Crystal record: Cr3Hf2ZrN6 (Amm2)

The starting structure is that of HfN (Fm-3m), with 1/2 of the Hf replaced by Cr and 1/6 of the Hf replaced by Zr in one ordered arrangement.

PBEsol: plane-wave DFT (VASP), gave the structure
PET-OMat-S: machine-learned potential, relaxed for itself
r2SCAN: meta-GGA DFT (VASP), at the PBEsol geometry

Computing times, on virtual CPUs of a shared server
Method | k-points | One run
PBEsol (VASP) | 7×8×8 | 3.5 min on 12 CPUs
r2SCAN (VASP) | 7×8×8 | 11 min on 12 CPUs
PET-OMat-S | n/a | under 1 s on 1 CPU
One run is the wall time to compute the 12-atom cell from scratch, at fixed geometry with those k-points, plus any analysis of its bands, orbitals and charges, which differs between methods.

The density of states is a broadened average over interpolated bands, and can be 20% or more from the value at the Fermi level itself. The spins were started parallel, and another order may lie lower.

Orthorhombic, Amm2 (No. 38), with a = 4.366 Å, b = 4.368 Å, c = 12.923 Å
N 2b (1/2, 0, 0.3387), 2a (0, 0, 0.8378), 2b (1/2, 0, 0.6659), 2a (0, 0, 0.4895), 2a (0, 0, 0.1651), 2b (1/2, 0, 0.0024)
Cr 2a (0, 0, 0.9981), 2b (1/2, 0, 0.5002), 2a (0, 0, 0.3369)
Zr 2a (0, 0, 0.6584)
Hf 2b (1/2, 0, 0.1643), 2b (1/2, 0, 0.8428)

Formation energy (eV/atom): PBEsol gives −1.248, PET-OMat-S gives −1.116
Spin moment per atom (μB): PBEsol gives 0.64, r2SCAN gives 0.70
Volume per atom (Å³): PBEsol gives 10.27, PET-OMat-S gives 10.61
Bulk modulus (GPa): PET-OMat-S gives 217
Density of states within 0.4 eV of E_F (states/eV per atom): PBEsol gives 0.34, r2SCAN gives 0.28

It has no band gap in PBEsol, and the states at the Fermi level are mainly Cr d.

At 0 K, PET-OMat-S finds no imaginary vibration in a supercell of 24 atoms.